Relaxed structures: Co3Ga

In Co3Ga, a fraction x of the Co atoms was replaced by Ni. Every composition used one cell of 8 atoms with 6 of these sites, and the atoms and the lattice relaxed.

Co2NiGa (P4/mmm), spin-polarized, relaxed in PBEsol (VASP):
{"group": "P4/mmm", "cell": {"a": 3.467, "c": 3.674}, "sites": [["Co", "2e", 0, 0.5, 0.5], ["Ga", "1a", 0, 0, 0], ["Ni", "1c", 0.5, 0.5, 0]]}

Ni3Ga (Pm-3m), spin-polarized, relaxed in PBEsol (VASP):
{"group": "Pm-3m", "cell": {"a": 3.529}, "sites": [["Ga", "1a", 0, 0, 0], ["Ni", "3c", 0, 0.5, 0.5]]}
